Relaxed structures: Ca3MgO4

In Ca3MgO4, every Ca atom was replaced by Sr or Pb. Each began in the structure of Ca3MgO4, and the atoms and the lattice relaxed within its symmetry.

Sr3MgO4 (P4/mmm), unstable to distortion according to a learned potential, relaxed in PBEsol:
{"group": "P4/mmm", "cell": {"a": 3.537, "c": 9.814}, "sites": [["Mg", "1a", 0, 0, 0], ["O", "1c", 0.5, 0.5, 0], ["O", "1d", 0.5, 0.5, 0.5], ["O", "2g", 0, 0, 0.2212], ["Sr", "1b", 0, 0, 0.5], ["Sr", "2h", 0.5, 0.5, 0.2344]]}

Sr3MgO4 (P4/mmm), held on the lattice of Ca3MgO4, relaxed in PBEsol:
{"group": "P4/mmm", "cell": {"a": 3.308, "c": 9.259}, "sites": [["Mg", "1a", 0, 0, 0], ["O", "1c", 0.5, 0.5, 0], ["O", "1d", 0.5, 0.5, 0.5], ["O", "2g", 0, 0, 0.2232], ["Sr", "1b", 0, 0, 0.5], ["Sr", "2h", 0.5, 0.5, 0.2399]]}
